Relaxed structures: Ag6AsPS6

Hydrostatic pressure was applied to Ag6AsPS6. The atoms and the lattice relaxed at each pressure.

Ag6AsPS6 (R3), relaxed in r2SCAN+D3(BJ) (VASP):
{"group": "R3", "cell": {"a": 10.561, "c": 8.926}, "sites": [["Ag", "9b", 0.0882, 0.368, 0.3113], ["Ag", "9b", 0.0895, 0.7067, 0.8253], ["As", "3a", 0, 0, 0.8595], ["P", "3a", 0, 0, 0.3766], ["S", "9b", 0.0927, 0.8855, 0.4873], ["S", "9b", 0.0937, 0.2162, 0.9852]]}

Ag6AsPS6 (R3), relaxed in vdW-DF2 (SIESTA):
{"group": "R3", "cell": {"a": 11.062, "c": 9.863}, "sites": [["Ag", "9b", 0.1031, 0.3708, 0.3109], ["Ag", "9b", 0.1036, 0.719, 0.8177], ["As", "3a", 0, 0, 0.8678], ["P", "3a", 0, 0, 0.3849], ["S", "9b", 0.1, 0.8926, 0.4896], ["S", "9b", 0.101, 0.2193, 0.9855]]}

Ag6AsPS6 (R3), at 0.5 GPa, relaxed in r2SCAN (VASP):
{"group": "R3", "cell": {"a": 10.581, "c": 9.133}, "sites": [["Ag", "9b", 0.0872, 0.3665, 0.3102], ["Ag", "9b", 0.0873, 0.7061, 0.8244], ["As", "3a", 0, 0, 0.8639], ["P", "3a", 0, 0, 0.3795], ["S", "9b", 0.0962, 0.8884, 0.4868], ["S", "9b", 0.0971, 0.2172, 0.9853]]}

Ag6AsPS6 (R3), at 0.5 GPa, relaxed in PBEsol (GPAW):
{"group": "R3", "cell": {"a": 10.546, "c": 8.724}, "sites": [["Ag", "9b", 0.0704, 0.6899, 0.8358], ["Ag", "9b", 0.077, 0.3611, 0.307], ["As", "3a", 0, 0, 0.8541], ["P", "3a", 0, 0, 0.368], ["S", "9b", 0.0947, 0.8871, 0.4864], ["S", "9b", 0.0955, 0.2182, 0.9847]]}

Ag6AsPS6 (R3), at 0.5 GPa, relaxed in r2SCAN+D3(BJ) (VASP):
{"group": "R3", "cell": {"a": 10.545, "c": 8.836}, "sites": [["Ag", "9b", 0.0888, 0.369, 0.3121], ["Ag", "9b", 0.0909, 0.7072, 0.8256], ["As", "3a", 0, 0, 0.8574], ["P", "3a", 0, 0, 0.3752], ["S", "9b", 0.0909, 0.8839, 0.4876], ["S", "9b", 0.0921, 0.2158, 0.9851]]}

Ag6AsPS6 (R3), at 0.5 GPa, relaxed in vdW-DF2 (SIESTA):
{"group": "R3", "cell": {"a": 11.022, "c": 9.745}, "sites": [["Ag", "9b", 0.104, 0.372, 0.3114], ["Ag", "9b", 0.1049, 0.7191, 0.8179], ["As", "3a", 0, 0, 0.8654], ["P", "3a", 0, 0, 0.3834], ["S", "9b", 0.0977, 0.8903, 0.4901], ["S", "9b", 0.0987, 0.2191, 0.9855]]}

Ag6AsPS6 (R3), at 1 GPa, relaxed in r2SCAN (VASP):
{"group": "R3", "cell": {"a": 10.565, "c": 9.029}, "sites": [["Ag", "9b", 0.0878, 0.3676, 0.311], ["Ag", "9b", 0.0888, 0.7065, 0.8248], ["As", "3a", 0, 0, 0.8615], ["P", "3a", 0, 0, 0.3779], ["S", "9b", 0.0942, 0.8867, 0.487], ["S", "9b", 0.0953, 0.2167, 0.9851]]}

Ag6AsPS6 (R3), at 1 GPa, relaxed in PBEsol (GPAW):
{"group": "R3", "cell": {"a": 10.519, "c": 8.637}, "sites": [["Ag", "9b", 0.0744, 0.6917, 0.8352], ["Ag", "9b", 0.0788, 0.3647, 0.3108], ["As", "3a", 0, 0, 0.85], ["P", "3a", 0, 0, 0.3659], ["S", "9b", 0.0923, 0.8848, 0.4864], ["S", "9b", 0.0935, 0.2176, 0.9836]]}

Ag6AsPS6 (R3), at 1 GPa, relaxed in r2SCAN+D3(BJ) (VASP):
{"group": "R3", "cell": {"a": 10.529, "c": 8.753}, "sites": [["Ag", "9b", 0.0894, 0.3698, 0.3126], ["Ag", "9b", 0.0923, 0.7076, 0.826], ["As", "3a", 0, 0, 0.8554], ["P", "3a", 0, 0, 0.3739], ["S", "9b", 0.0892, 0.8824, 0.4877], ["S", "9b", 0.0905, 0.2154, 0.9851]]}

Ag6AsPS6 (R3), at 1 GPa, relaxed in vdW-DF2 (SIESTA):
{"group": "R3", "cell": {"a": 10.988, "c": 9.638}, "sites": [["Ag", "9b", 0.1048, 0.3728, 0.3115], ["Ag", "9b", 0.1067, 0.7196, 0.8185], ["As", "3a", 0, 0, 0.8635], ["P", "3a", 0, 0, 0.3819], ["S", "9b", 0.0957, 0.8883, 0.4902], ["S", "9b", 0.0968, 0.2188, 0.9858]]}

Ag6AsPS6 (R3), at 1.5 GPa, relaxed in r2SCAN (VASP):
{"group": "R3", "cell": {"a": 10.551, "c": 8.936}, "sites": [["Ag", "9b", 0.0884, 0.3685, 0.3117], ["Ag", "9b", 0.09, 0.7068, 0.8253], ["As", "3a", 0, 0, 0.8594], ["P", "3a", 0, 0, 0.3765], ["S", "9b", 0.0924, 0.8851, 0.4872], ["S", "9b", 0.0936, 0.2163, 0.985]]}

Ag6AsPS6 (R3), at 1.5 GPa, relaxed in PBEsol (GPAW):
{"group": "R3", "cell": {"a": 10.502, "c": 8.556}, "sites": [["Ag", "9b", 0.077, 0.6929, 0.8352], ["Ag", "9b", 0.08, 0.3664, 0.3124], ["As", "3a", 0, 0, 0.847], ["P", "3a", 0, 0, 0.3644], ["S", "9b", 0.0904, 0.8831, 0.4867], ["S", "9b", 0.0919, 0.217, 0.9831]]}

Ag6AsPS6 (R3), at 1.5 GPa, relaxed in r2SCAN+D3(BJ) (VASP):
{"group": "R3", "cell": {"a": 10.515, "c": 8.675}, "sites": [["Ag", "9b", 0.0902, 0.3706, 0.3132], ["Ag", "9b", 0.0934, 0.7081, 0.8263], ["As", "3a", 0, 0, 0.8536], ["P", "3a", 0, 0, 0.3727], ["S", "9b", 0.0877, 0.8811, 0.4879], ["S", "9b", 0.0891, 0.2151, 0.9851]]}

Ag6AsPS6 (R3), at 1.5 GPa, relaxed in vdW-DF2 (SIESTA):
{"group": "R3", "cell": {"a": 10.956, "c": 9.539}, "sites": [["Ag", "9b", 0.1051, 0.3738, 0.3121], ["Ag", "9b", 0.1075, 0.7196, 0.8188], ["As", "3a", 0, 0, 0.8614], ["P", "3a", 0, 0, 0.3805], ["S", "9b", 0.0937, 0.8863, 0.4905], ["S", "9b", 0.0949, 0.2186, 0.9859]]}
